Relaxed structures from a DFT study of interstitial F in SiC (F-43m)

They can include metastable forms and reference structures, such as a clean host or a free molecule. Learned potentials proposed many of the starting structures, and made any amorphous part.

A periodic cell (C36FSi36, charge -1), relaxed in r2SCAN:
73
Lattice="0 -4.3567 8.7134 8.7134 0 4.3567 -4.3567 8.7134 0" pbc="T T T"
C 1.095 1.085 1.077
C -1.089 3.266 1.087
Si 2.178 0.003 2.175
Si 0 2.174 2.157
Si -2.179 4.359 2.171
Si 2.184 4.354 2.184
Si 0.003 6.541 2.17
C -1.092 1.082 3.168
C 1.099 -1.103 3.253
C 3.268 1.087 3.255
C 1.088 3.264 3.265
C 3.261 5.444 3.277
C -1.085 5.453 3.251
C 1.089 7.622 3.267
Si 0.005 -0.013 4.347
Si 0.006 4.379 4.35
Si 4.349 -0.002 4.35
Si 2.2 2.179 4.351
Si 6.532 2.176 4.36
Si 4.36 4.361 4.358
Si -2.177 6.53 4.351
Si 2.181 6.531 4.358
Si 4.359 8.704 4.36
C 3.277 -1.106 5.442
F -1.092 1.084 5.45
C 1.186 1.085 5.439
C 5.431 1.082 5.436
C 3.273 3.275 5.44
C -1.083 3.364 5.441
C -3.267 5.444 5.444
C 5.44 5.449 5.447
C 1.1 5.452 5.445
C 3.268 7.61 5.438
Si -0.002 -2.201 6.538
Si 2.199 -0.004 6.529
Si 6.531 -0.006 6.511
Si 0.01 2.186 6.539
Si 4.353 2.179 6.53
Si -2.173 4.375 6.534
Si 2.183 4.355 6.53
Si 0.008 6.532 6.537
Si 4.354 6.529 6.535
C 1.088 -1.089 7.621
C 5.446 -1.09 7.626
C 3.267 1.088 7.622
C -3.264 3.267 7.622
C 1.101 3.28 7.633
C 5.434 3.278 7.61
C 3.264 5.437 7.615
C -1.087 5.455 7.629
C -1.086 1.095 7.723
Si 2.178 -2.179 8.711
Si 6.531 -2.203 8.711
Si 0.005 0.003 8.733
Si 4.336 -0.001 8.716
Si -2.178 2.183 8.735
Si 2.184 2.183 8.714
Si 6.527 2.187 8.703
Si -0.001 4.359 8.713
Si 4.355 4.36 8.71
C 5.433 -3.275 9.804
C 7.619 -1.191 9.804
C 3.257 -1.099 9.803
C 1.106 1.09 9.812
C 5.346 1.091 9.804
C -1.087 3.28 9.805
C 3.26 3.282 9.806
Si 4.354 -2.18 10.888
Si 6.529 -0.004 10.9
Si 4.335 2.183 10.895
Si 2.173 4.363 10.894
C 7.623 -3.28 11.995
C 5.434 -1.102 11.99

A periodic cell (C36FSi36, charge +1), relaxed in r2SCAN:
73
Lattice="0 -4.3567 8.7134 8.7134 0 4.3567 -4.3567 8.7134 0" pbc="T T T"
F 0.364 0.961 0.439
C -1.062 3.245 1.1
C 1.423 1.407 1.419
Si -2.179 4.347 2.177
Si 2.19 4.387 2.193
Si -0.019 6.514 2.167
Si 2.261 -0.025 2.261
Si 0.036 2.308 2.325
C 1.059 7.606 3.248
C 1.082 -1.086 3.258
C -1.057 1.101 3.261
C 3.306 1.118 3.305
C -1.099 5.438 3.271
C 3.274 5.455 3.271
C 1.12 3.355 3.362
Si 0.007 0.004 4.363
Si 4.371 0 4.373
Si -2.164 2.193 4.356
Si 2.194 2.199 4.396
Si 6.535 2.158 4.35
Si -0.013 4.391 4.405
Si 4.364 4.357 4.36
Si -2.186 6.529 4.355
Si 2.113 6.481 4.351
C 3.261 -1.09 5.441
C -3.281 5.439 5.435
C 5.45 5.44 5.445
C 3.216 7.565 5.423
C 1.089 1.092 5.452
C 5.456 1.087 5.451
C -1.098 3.279 5.46
C 3.281 3.281 5.463
C 1.064 5.451 5.479
Si -0.015 -2.203 6.521
Si 4.351 -2.159 6.544
Si 2.174 -0.004 6.533
Si 6.549 0.015 6.523
Si -0.004 2.183 6.538
Si 4.362 2.181 6.537
Si -2.202 4.372 6.53
Si 2.176 4.361 6.546
Si 4.36 6.523 6.522
C 1.088 -1.113 7.642
C 5.46 -1.071 7.614
C -1.087 1.091 7.629
C 3.269 1.084 7.615
C -3.289 3.216 7.572
C 1.078 3.27 7.621
C 5.449 3.263 7.624
C -1.117 5.46 7.631
C 3.267 5.452 7.622
Si 6.533 -2.17 8.703
Si 2.31 -2.053 8.736
Si 0.002 -0.006 8.716
Si 4.399 0.035 8.699
Si -2.192 2.167 8.712
Si 2.165 2.164 8.691
Si -0.027 4.36 8.69
Si 4.348 4.351 8.701
C 5.394 -3.255 9.751
C 7.627 -1.088 9.802
C 3.348 -1.002 9.827
C 1.086 1.081 9.8
C 5.479 1.091 9.78
C 3.247 3.248 9.772
C -1.107 3.268 9.791
Si 4.35 2.129 10.824
Si 2.08 4.334 10.791
Si 4.383 -2.154 10.899
Si 6.55 0.004 10.893
C 7.492 -3.318 11.847
C 5.468 -1.08 11.99
Si 4.028 4.036 12.739

A periodic cell (C36FSi36, atomic moments summing to 0.3 μB), relaxed in r2SCAN:
73
Lattice="0 -4.3567 8.7134 8.7134 0 4.3567 -4.3567 8.7134 0" pbc="T T T"
F 0.35 0.919 0.422
C -1.063 3.247 1.1
C 1.406 1.385 1.4
Si -2.177 4.346 2.18
Si 2.194 4.381 2.194
Si -0.02 6.518 2.171
Si 2.261 -0.027 2.257
Si 0.032 2.302 2.315
C 1.092 -1.087 3.264
C -1.062 1.108 3.265
C 3.302 1.12 3.304
C -1.098 5.436 3.272
C 3.272 5.44 3.272
C 1.046 7.606 3.251
C 1.118 3.349 3.352
Si 6.539 2.167 4.344
Si 2.142 6.511 4.339
Si 0.006 0.005 4.356
Si 4.37 0 4.37
Si -2.17 2.196 4.362
Si 2.196 2.205 4.392
Si -0.007 4.39 4.399
Si 4.359 4.356 4.359
Si -2.182 6.529 4.357
C 3.264 -1.09 5.443
C -3.28 5.441 5.439
C 5.45 5.443 5.447
C 1.091 1.094 5.45
C 5.458 1.089 5.452
C -1.093 3.282 5.456
C 3.281 3.279 5.469
C 1.076 5.457 5.466
C 3.219 7.569 5.453
Si -0.02 -2.193 6.525
Si 4.359 -2.16 6.541
Si 2.176 -0.008 6.535
Si 6.552 0.01 6.531
Si -0.007 2.185 6.538
Si 4.363 2.182 6.542
Si -2.196 4.367 6.537
Si 2.177 4.364 6.546
Si 4.357 6.533 6.53
C 1.092 -1.112 7.641
C 5.454 -1.07 7.619
C -1.084 1.086 7.628
C 3.269 1.081 7.615
C -3.26 3.22 7.577
C 1.077 3.27 7.619
C 5.45 3.264 7.625
C -1.109 5.462 7.628
C 3.267 5.452 7.626
Si 6.532 -2.167 8.704
Si 2.303 -2.062 8.731
Si 0.002 -0.01 8.716
Si 4.395 0.035 8.706
Si -2.188 2.174 8.707
Si 2.168 2.17 8.688
Si -0.025 4.36 8.693
Si 4.348 4.35 8.701
C 5.403 -3.263 9.759
C 7.627 -1.08 9.795
C 3.34 -1.011 9.825
C 1.089 1.083 9.799
C 5.464 1.1 9.791
C 3.249 3.25 9.761
C -1.101 3.266 9.794
Si 2.101 4.323 10.815
Si 4.384 -2.153 10.9
Si 6.544 0.004 10.893
Si 4.338 2.157 10.856
C 7.493 -3.284 11.845
C 5.463 -1.077 11.993
Si 3.973 3.988 12.686

A periodic cell (C36FSi36, charge +1), relaxed in r2SCAN:
73
Lattice="0 -4.3567 8.7134 8.7134 0 4.3567 -4.3567 8.7134 0" pbc="T T T"
C 0.994 1.129 0.987
C -1.121 3.282 1.054
Si 2.027 0.036 2.038
Si -0.037 2.206 2.138
Si -2.188 4.366 2.162
Si -0.003 6.535 2.19
C 2.925 1.431 2.934
C 1.044 3.316 3.223
C 3.309 5.399 3.24
C 1.097 -1.058 3.257
C -1.064 1.106 3.272
C -1.103 5.458 3.259
C 1.214 7.494 3.303
F 3.943 0.409 3.389
Si -2.177 2.191 4.343
Si 6.529 2.165 4.322
Si 4.374 4.34 4.338
Si -0.022 4.379 4.347
Si -2.172 6.545 4.341
Si 0.007 0.016 4.355
Si 2.091 2.275 4.367
Si 2.268 6.436 4.365
Si 4.683 -0.325 4.664
C 1.096 1.102 5.434
C -1.094 3.276 5.433
C 3.275 3.264 5.427
C 5.441 5.447 5.432
C -3.267 5.458 5.429
C 3.287 7.608 5.443
C 3.288 -1.139 5.497
C 5.501 1.068 5.49
C 1.101 5.421 5.453
Si -0.011 -2.169 6.508
Si 2.186 0.02 6.525
Si -0.01 2.191 6.53
Si 4.358 2.179 6.523
Si 2.184 4.346 6.545
Si -2.189 4.359 6.522
Si 4.367 6.528 6.537
Si 6.602 -0.012 6.58
Si 0.011 6.475 6.588
C 1.067 -1.063 7.582
C 5.455 -1.094 7.623
C -1.104 1.101 7.605
C 3.264 1.118 7.591
C -3.28 3.267 7.605
C 1.079 3.272 7.623
C 5.443 3.273 7.606
C -1.11 5.429 7.635
C 3.269 5.444 7.623
Si 6.537 -2.184 8.716
Si 2.143 -2.148 8.657
Si -0.018 0.016 8.69
Si 4.354 0.046 8.659
Si -2.187 2.185 8.703
Si 2.17 2.19 8.699
Si -0.019 4.354 8.716
Si 4.358 4.357 8.707
C 3.226 -1.001 9.695
C 5.41 -3.264 9.806
C 7.621 -1.081 9.784
C 1.065 1.112 9.778
C 5.447 1.096 9.774
C -1.109 3.291 9.818
C 3.259 3.269 9.789
Si 4.323 -2.033 10.746
Si 2.16 0.035 10.853
Si 6.532 0.008 10.87
Si 4.358 2.173 10.869
Si 2.171 4.345 10.891
C 7.601 -3.267 11.94
C 5.43 -1.107 11.952
Si 4.314 4.356 13.013

A periodic cell (C36FSi36, charge +1), relaxed in r2SCAN:
73
Lattice="0 -4.3567 8.7134 8.7134 0 4.3567 -4.3567 8.7134 0" pbc="T T T"
C 1.09 1.064 1.105
C -1.062 3.169 1.184
Si 2.178 -0.025 2.187
Si -2.167 4.363 2.177
Si -0.002 6.513 2.171
Si 0.006 2.095 2.264
Si 2.258 4.33 2.261
C 1.073 -1.095 3.27
C -1.114 1.05 3.305
C 3.266 1.071 3.271
C 1.099 3.245 3.293
C -1.096 5.459 3.25
C 3.298 5.451 3.304
C 1.078 7.613 3.259
Si -0.007 4.385 4.324
Si -2.194 6.538 4.349
Si -0.021 -0.022 4.372
Si 4.353 -0.013 4.359
Si 8.658 0.037 4.36
Si 2.184 2.157 4.371
Si 6.536 2.175 4.365
Si 4.367 4.361 4.373
Si 2.173 6.535 4.36
C 3.248 -1.094 5.445
C 5.438 1.085 5.445
C -1.137 3.334 5.367
C 3.264 3.261 5.443
C 1.08 5.441 5.438
C -3.303 5.469 5.43
C 5.461 5.456 5.427
C 3.252 7.627 5.448
C 1.057 1.077 5.457
Si -0.026 2.285 6.408
Si 2.164 -0.006 6.542
Si 6.517 -0.011 6.541
Si 4.345 2.174 6.525
Si 2.169 4.348 6.526
Si -2.216 4.393 6.503
Si -0.01 6.528 6.525
Si 4.345 6.535 6.534
Si -0.031 -2.185 6.552
C -1.446 1.422 7.274
C 1.14 -1.164 7.647
C 5.425 -1.1 7.623
C 3.243 1.081 7.605
C 1.063 3.233 7.611
C 5.423 3.28 7.597
C -3.371 3.362 7.582
C -1.077 5.411 7.607
C 3.249 5.443 7.613
F -0.654 0.739 8.341
Si 2.234 -2.257 8.727
Si 6.519 -2.189 8.707
Si 4.316 -0.008 8.681
Si 2.169 2.148 8.706
Si 6.498 2.193 8.679
Si -2.334 2.321 8.677
Si -0.004 4.333 8.7
Si 4.335 4.361 8.7
Si 0.332 -0.349 9.055
C 5.363 1.116 9.739
C 5.432 -3.282 9.792
C 3.281 -1.115 9.815
C 7.6 -1.089 9.82
C -1.1 3.242 9.771
C 3.231 3.272 9.78
C 1.189 1.037 9.9
Si 6.411 0 10.784
Si 4.365 -2.203 10.902
Si 4.309 2.2 10.873
Si 2.157 4.354 10.885
C 7.586 -3.256 11.981
C 5.451 -1.077 11.99

A periodic cell (C36FSi36, atomic moments summing to 0.3 μB), relaxed in r2SCAN:
73
Lattice="0 -4.3567 8.7134 8.7134 0 4.3567 -4.3567 8.7134 0" pbc="T T T"
C 1.004 1.129 0.99
C -1.114 3.282 1.054
Si 2.034 0.033 2.047
Si -0.037 2.202 2.138
Si -2.187 4.361 2.161
Si -0.003 6.542 2.181
C 2.943 1.413 2.956
C 1.042 3.314 3.22
C 3.297 5.409 3.247
C 1.094 -1.06 3.257
C -1.077 1.096 3.262
C -1.103 5.46 3.257
C 1.21 7.493 3.269
F 3.961 0.401 3.438
Si -2.178 2.189 4.341
Si 6.524 2.173 4.326
Si 4.369 4.342 4.337
Si -0.022 4.376 4.347
Si -2.175 6.552 4.346
Si 0.002 0.016 4.351
Si 2.091 2.276 4.368
Si 2.245 6.463 4.376
Si 4.739 -0.381 4.717
C 1.09 1.105 5.431
C -1.097 3.275 5.43
C 3.271 3.267 5.426
C 1.1 5.409 5.45
C 5.442 5.441 5.432
C -3.271 5.457 5.427
C 3.302 7.608 5.442
C 3.259 -1.135 5.494
C 5.501 1.098 5.486
Si -0.01 -2.169 6.508
Si 2.181 0.018 6.516
Si -0.01 2.194 6.527
Si 4.361 2.186 6.515
Si 2.179 4.342 6.541
Si -2.185 4.363 6.516
Si 4.37 6.531 6.533
Si 6.571 -0.027 6.552
Si 0.025 6.505 6.559
C 1.067 -1.067 7.583
C 5.454 -1.095 7.642
C -1.104 1.102 7.609
C 3.264 1.118 7.588
C -3.278 3.274 7.601
C 1.076 3.271 7.626
C 5.444 3.273 7.608
C -1.097 5.439 7.623
C 3.268 5.445 7.622
Si 6.535 -2.18 8.722
Si 2.15 -2.149 8.657
Si -0.013 0.011 8.691
Si 4.355 0.042 8.664
Si -2.192 2.187 8.704
Si 2.17 2.189 8.699
Si -0.019 4.359 8.715
Si 4.36 4.354 8.706
C 3.226 -1.006 9.701
C 5.412 -3.265 9.806
C 7.625 -1.079 9.786
C 1.064 1.11 9.776
C 5.442 1.099 9.777
C -1.113 3.293 9.811
C 3.263 3.268 9.784
Si 4.324 -2.041 10.75
Si 2.158 0.034 10.854
Si 6.529 0.008 10.866
Si 4.356 2.178 10.873
Si 2.167 4.339 10.884
C 7.598 -3.268 11.941
C 5.43 -1.101 11.946
Si 4.317 4.357 13.017

A periodic cell (C72FSi72, charge -1), relaxed in r2SCAN:
145
Lattice="-8.7134 -6.535 6.535 -8.7134 -6.535 -6.535 8.7134 -6.535 6.535" pbc="T T T"
Si -8.716 -8.715 -4.353
Si -6.533 -6.529 -4.353
C -7.622 -7.623 -3.269
C -5.446 -5.438 -3.268
Si -13.069 -10.889 -2.176
Si -10.889 -8.717 -2.179
Si -6.536 -8.711 -2.18
Si -8.711 -6.538 -2.18
Si -4.359 -6.529 -2.182
C -14.159 -11.968 -1.076
C -9.8 -11.977 -1.087
C -11.983 -9.8 -1.088
C -7.634 -9.8 -1.1
C -3.257 -9.804 -1.101
C -9.805 -7.623 -1.092
C -5.447 -7.611 -1.101
C -3.268 -5.447 -1.089
Si -13.069 -13.066 0.003
Si -8.709 -13.066 0.004
Si -10.894 -10.889 -0.003
Si -6.535 -10.892 -0.024
Si -2.176 -10.894 -0.003
Si -8.715 -8.71 -0.003
Si -4.355 -8.71 -0.025
Si -6.537 -6.531 -0.003
Si -2.181 -6.539 0.005
Si -4.358 -4.354 -0.005
Si -0.001 -4.359 0.004
Si -2.18 -2.181 0.004
C -5.444 -9.801 0.987
C -9.8 -14.157 1.093
C -14.159 -14.146 1.101
C -11.98 -11.977 1.093
C -7.621 -11.979 1.091
C -3.257 -11.992 1.078
C 1.089 -11.98 1.089
C -9.812 -9.8 1.077
C -1.08 -9.803 1.078
C -7.634 -7.612 1.078
C -3.27 -7.625 1.091
C 1.088 -7.627 1.093
C -5.446 -5.434 1.078
C -1.091 -5.447 1.093
C -3.268 -3.27 1.089
C 1.079 -3.269 1.103
C -1.086 -1.092 1.089
Si -13.07 -15.246 2.18
Si -10.894 -13.073 2.181
Si -6.536 -13.096 2.177
Si -2.176 -13.073 2.176
Si -13.069 -10.889 2.181
Si -8.738 -10.893 2.176
Si -4.351 -10.895 2.175
Si -0.002 -10.894 2.176
Si -10.89 -8.71 2.176
Si -6.539 -8.708 2.175
Si -2.154 -8.711 2.178
Si 2.177 -8.714 2.181
Si -4.355 -6.51 2.179
Si 0.003 -6.531 2.182
Si -2.175 -4.354 2.181
Si 2.178 -4.359 2.181
C -11.983 -14.158 3.27
C -7.635 -14.171 3.27
C -3.256 -14.173 3.266
C -5.444 -12.086 3.266
C -9.813 -11.992 3.269
C -1.08 -11.992 3.267
C -11.976 -9.802 3.268
C -7.728 -9.803 3.267
F -5.447 -9.805 3.271
C -3.164 -9.801 3.269
C 1.085 -9.802 3.268
C -9.812 -7.612 3.266
C -1.079 -7.612 3.27
C 3.268 -7.631 3.269
C -5.447 -7.521 3.269
C -3.257 -5.433 3.27
C 1.092 -5.446 3.271
C -1.088 -3.268 3.269
C 3.268 -3.267 3.268
Si -8.716 -17.422 4.355
Si -10.889 -15.249 4.353
Si -6.535 -15.249 4.359
Si -8.715 -13.072 4.36
Si -4.354 -13.095 4.358
Si -10.89 -10.894 4.36
Si -6.537 -10.896 4.359
Si -2.154 -10.893 4.36
Si 2.176 -10.889 4.355
Si -8.738 -8.712 4.358
Si -4.353 -8.709 4.362
Si -0.001 -8.71 4.36
Si 4.359 -8.715 4.356
Si -6.537 -6.508 4.359
Si -2.176 -6.531 4.361
Si 2.181 -6.54 4.355
Si -0.002 -4.355 4.355
Si 4.358 -4.358 4.355
C -7.622 -16.339 5.447
C -9.805 -14.162 5.447
C -3.27 -11.979 5.445
C 1.088 -11.977 5.443
C 3.268 -9.803 5.439
C -7.622 -7.625 5.445
C 1.091 -7.624 5.447
C 5.448 -7.628 5.443
C 3.269 -5.458 5.435
C -5.446 -14.171 5.458
C -7.633 -11.991 5.457
C -9.812 -9.804 5.458
C -1.079 -9.8 5.458
C -3.257 -7.612 5.458
C -5.446 -9.803 5.552
Si -6.533 -17.422 6.541
Si -4.359 -15.25 6.541
Si -8.711 -15.25 6.533
Si -6.536 -13.072 6.539
Si -2.182 -13.065 6.531
Si 0.003 -10.889 6.538
Si -2.176 -8.71 6.538
Si 2.181 -8.717 6.53
Si -8.71 -6.539 6.531
Si 4.359 -6.538 6.532
Si -4.355 -10.894 6.561
Si -6.537 -8.712 6.561
C -5.446 -16.336 7.632
C -3.268 -14.158 7.624
C -5.446 -11.993 7.638
C -1.092 -11.977 7.623
C -3.257 -9.8 7.637
C 1.092 -9.8 7.624
C 3.269 -7.637 7.612
Si -4.359 -13.075 8.718
Si -0.002 -13.066 8.711
Si -2.176 -10.89 8.717
Si 2.178 -10.889 8.711
Si -0.002 -8.716 8.715
Si 4.358 -8.715 8.711
C -3.269 -11.981 9.801
C 1.079 -11.967 9.801
C -1.089 -9.802 9.802
C 3.268 -9.802 9.803
Si -2.18 -13.067 10.889
C -1.086 -11.981 11.977

A periodic cell (C72FSi72, charge +1), relaxed in r2SCAN:
145
Lattice="-8.7134 -6.535 6.535 -8.7134 -6.535 -6.535 8.7134 -6.535 6.535" pbc="T T T"
Si -6.677 -6.51 -4.492
C -5.782 -5.112 -3.592
C -7.61 -7.605 -3.277
F -4.765 -6.13 -3.115
Si -8.709 -10.891 -2.178
Si -10.887 -8.714 -2.183
Si -6.519 -8.719 -2.189
Si -8.713 -6.534 -2.184
Si -4.021 -6.872 -1.859
C -9.804 -11.98 -1.088
C -11.98 -9.801 -1.096
C -7.616 -9.796 -1.096
C -3.251 -9.833 -1.078
C -9.796 -7.625 -1.096
C -5.418 -7.686 -1.029
C -3.209 -5.473 -1.03
Si -13.076 -13.066 0
Si -10.894 -10.893 0
Si -6.534 -10.899 -0.004
Si -2.173 -10.917 0.002
Si -8.71 -8.715 -0.006
Si -6.518 -6.539 0.01
Si -4.356 -4.374 0.009
Si -2.184 -2.187 -0.008
Si -4.336 -8.784 0.062
Si -2.109 -6.553 0.062
C 1.002 -11.953 0.995
C -14.162 -14.138 1.11
C -12.004 -11.979 1.109
C -7.626 -11.983 1.082
C -3.263 -11.995 1.093
C -9.802 -9.806 1.084
C -5.446 -9.834 1.112
C -1.099 -9.799 1.079
C -7.616 -7.632 1.081
C -3.254 -7.637 1.103
C 1.084 -7.608 1.081
C -5.438 -5.455 1.092
C -1.062 -5.436 1.113
C -3.269 -3.275 1.083
C 1.094 -3.267 1.087
C -1.091 -1.098 1.079
Si -13.099 -10.75 2.043
Si -13.056 -15.264 2.197
Si -10.88 -13.086 2.197
Si -6.535 -13.068 2.171
Si -2.176 -13.082 2.175
Si -8.712 -10.895 2.172
Si -4.349 -10.909 2.19
Si -0.031 -10.883 2.157
Si -10.892 -8.716 2.167
Si -6.532 -8.722 2.181
Si -2.172 -8.72 2.19
Si 2.167 -8.68 2.155
Si -8.708 -6.547 2.172
Si -4.35 -6.541 2.186
Si 0.012 -6.529 2.191
Si -2.176 -4.353 2.181
Si 2.181 -4.36 2.175
Si 0.001 -2.182 2.172
C 1.049 -9.763 3.237
C -11.849 -14.294 3.313
C -7.626 -14.158 3.254
C -3.265 -14.164 3.264
C -9.799 -11.988 3.266
C -5.446 -11.982 3.264
C -1.087 -11.984 3.262
C -12.003 -9.817 3.255
C -7.626 -9.807 3.262
C -3.261 -9.81 3.271
C -9.805 -7.634 3.259
C -5.436 -7.636 3.265
C -1.096 -7.612 3.27
C 3.266 -7.626 3.26
C -3.267 -5.442 3.266
C 1.098 -5.445 3.275
C -1.083 -3.265 3.266
C 3.274 -3.274 3.269
Si -6.538 -15.241 4.338
Si -4.355 -13.062 4.342
Si -10.89 -10.909 4.343
Si -8.716 -8.723 4.349
Si 4.352 -8.714 4.347
Si -10.793 -15.351 4.375
Si -8.705 -13.075 4.354
Si -6.533 -10.89 4.352
Si -2.175 -10.896 4.358
Si 2.092 -10.807 4.378
Si -4.35 -8.718 4.359
Si -0.02 -8.693 4.357
Si -6.527 -6.551 4.351
Si -2.184 -6.529 4.359
Si 2.183 -6.537 4.358
Si -4.358 -4.354 4.352
Si 4.363 -4.37 4.355
C -7.632 -16.333 5.417
C -5.452 -14.134 5.413
C -7.626 -11.976 5.439
C -3.264 -11.984 5.442
C 1.103 -11.989 5.44
C -9.813 -9.812 5.436
C -5.442 -9.803 5.446
C -1.084 -9.806 5.445
C 3.274 -9.816 5.439
C -7.625 -7.635 5.439
C 1.092 -7.629 5.445
C 5.441 -7.633 5.437
C 3.272 -5.451 5.446
C -5.448 -5.448 5.44
C -9.778 -14.176 5.456
C -3.269 -7.622 5.45
Si -6.554 -17.41 6.487
Si -8.699 -15.255 6.537
Si -4.359 -15.205 6.482
Si -6.537 -13.061 6.521
Si -2.174 -13.073 6.527
Si -8.708 -10.888 6.53
Si -4.354 -10.895 6.531
Si 0.002 -10.896 6.538
Si -6.53 -8.716 6.535
Si -2.179 -8.716 6.533
Si 2.183 -8.715 6.538
Si 0 -6.538 6.533
Si 4.361 -6.542 6.533
C -5.48 -16.253 7.53
C -3.268 -14.16 7.611
C -5.447 -11.982 7.617
C -1.083 -11.991 7.616
C -3.266 -9.804 7.622
C 1.097 -9.81 7.618
C -1.091 -7.628 7.621
C 3.27 -7.627 7.621
Si -4.36 -13.072 8.7
Si -2.173 -10.906 8.703
Si 2.183 -10.899 8.712
Si 0.008 -8.722 8.705
Si 4.358 -8.716 8.709
C -3.273 -11.987 9.787
C 1.107 -12.005 9.795
C -1.041 -9.857 9.785
C 3.267 -9.803 9.797
Si -2.192 -13.079 10.871
Si 0.02 -10.926 10.876
C -1.109 -11.993 11.948
Si -0.042 -13.082 13.019

A periodic cell (C72FSi72, atomic moments summing to 0.3 μB), relaxed in r2SCAN:
145
Lattice="-8.7134 -6.535 6.535 -8.7134 -6.535 -6.535 8.7134 -6.535 6.535" pbc="T T T"
Si -6.67 -6.509 -4.483
C -5.767 -5.125 -3.576
C -9.8 -9.797 -3.269
C -5.442 -9.803 -3.265
C -7.615 -7.603 -3.281
F -4.756 -6.127 -3.072
Si -8.712 -10.889 -2.178
Si -10.889 -8.71 -2.184
Si -6.525 -8.708 -2.183
Si -3.974 -6.918 -1.811
C -9.808 -11.977 -1.089
C -11.983 -9.796 -1.096
C -7.621 -9.798 -1.096
C -3.256 -9.837 -1.081
C -9.798 -7.621 -1.096
C -5.446 -7.684 -1.029
C -3.209 -5.445 -1.028
Si -13.078 -13.062 0
Si -10.897 -10.89 0
Si -6.535 -10.894 -0.002
Si -2.179 -10.914 -0.001
Si -4.332 -8.759 0.044
Si -8.709 -8.712 -0.007
Si -2.132 -6.557 0.044
Si -6.525 -6.54 0.003
Si -4.354 -4.366 0.002
Si -2.187 -2.186 -0.008
C 1.005 -11.951 1.002
C -14.165 -14.136 1.106
C -12.006 -11.974 1.106
C -7.629 -11.979 1.083
C -3.265 -11.991 1.094
C -9.805 -9.802 1.083
C -5.444 -9.828 1.107
C -1.103 -9.794 1.078
C -7.621 -7.627 1.085
C -3.259 -7.631 1.117
C 1.081 -7.605 1.083
C -5.441 -5.451 1.087
C -1.069 -5.437 1.108
C -3.274 -3.268 1.087
C 1.091 -3.264 1.088
C -1.095 -1.094 1.079
Si -13.099 -10.756 2.05
Si -13.055 -15.255 2.194
Si -10.888 -13.086 2.193
Si -6.539 -13.065 2.171
Si -2.179 -13.077 2.176
Si -8.717 -10.893 2.174
Si -4.353 -10.903 2.186
Si -0.033 -10.879 2.156
Si -10.895 -8.714 2.167
Si -6.534 -8.719 2.176
Si -2.179 -8.713 2.19
Si 2.163 -8.679 2.157
Si -8.711 -6.543 2.172
Si -4.353 -6.538 2.185
Si 0.006 -6.524 2.188
Si -2.178 -4.351 2.177
Si 2.179 -4.354 2.177
Si -0.001 -2.178 2.171
C 1.046 -9.759 3.237
C -11.852 -14.29 3.282
C -7.629 -14.154 3.251
C -3.268 -14.16 3.264
C -9.806 -11.984 3.267
C -5.449 -11.979 3.264
C -1.09 -11.979 3.262
C -12.005 -9.811 3.251
C -7.628 -9.803 3.26
C -3.264 -9.808 3.271
C -9.809 -7.63 3.26
C -5.442 -7.631 3.266
C -1.098 -7.608 3.27
C 3.264 -7.622 3.26
C -3.271 -5.437 3.266
C 1.095 -5.442 3.273
Si -6.543 -15.238 4.339
Si -4.358 -13.059 4.342
Si -10.899 -10.901 4.349
Si -8.717 -8.72 4.349
Si 4.35 -8.714 4.348
Si -10.813 -15.331 4.379
Si -8.708 -13.073 4.354
Si 0.001 -13.066 4.35
Si -6.538 -10.886 4.352
Si -2.178 -10.892 4.358
Si 2.091 -10.804 4.375
Si -4.354 -8.715 4.356
Si -0.021 -8.689 4.356
Si -6.532 -6.545 4.351
Si -2.188 -6.525 4.357
Si 2.179 -6.532 4.358
Si -4.36 -4.35 4.351
Si 4.36 -4.367 4.356
C -7.634 -16.332 5.418
C -5.455 -14.132 5.414
C -7.629 -11.971 5.438
C -3.267 -11.982 5.441
C 1.097 -11.981 5.439
C -9.811 -9.804 5.436
C -5.445 -9.799 5.445
C -1.089 -9.801 5.444
C 3.266 -9.809 5.438
C -7.627 -7.63 5.439
C -3.272 -7.619 5.449
C 1.09 -7.623 5.443
C 5.438 -7.629 5.437
C -5.45 -5.443 5.439
C 3.267 -5.448 5.446
C -9.773 -14.171 5.453
Si -6.557 -17.409 6.489
Si -8.702 -15.248 6.534
Si -4.362 -15.203 6.485
Si -6.543 -13.058 6.521
Si -2.176 -13.069 6.527
Si -8.714 -10.886 6.531
Si -4.356 -10.892 6.53
Si 0 -10.89 6.536
Si -6.534 -8.713 6.535
Si -2.183 -8.712 6.534
Si 2.178 -8.712 6.537
Si -0.002 -6.533 6.532
Si 4.357 -6.535 6.532
C -5.481 -16.254 7.535
C -3.27 -14.156 7.612
C -5.451 -11.978 7.615
C -1.086 -11.986 7.616
C -3.269 -9.804 7.619
C 1.093 -9.805 7.619
C -1.09 -7.624 7.618
C 3.267 -7.623 7.62
Si -4.362 -13.068 8.7
Si -2.176 -10.9 8.704
Si 2.181 -10.896 8.709
Si 0.003 -8.719 8.706
Si 4.355 -8.713 8.71
C -3.276 -11.984 9.785
C 1.103 -12 9.793
C -1.048 -9.85 9.79
C 3.263 -9.8 9.797
Si -2.195 -13.074 10.873
Si 0.015 -10.92 10.875
C -1.109 -11.99 11.95
Si -0.041 -13.077 13.022
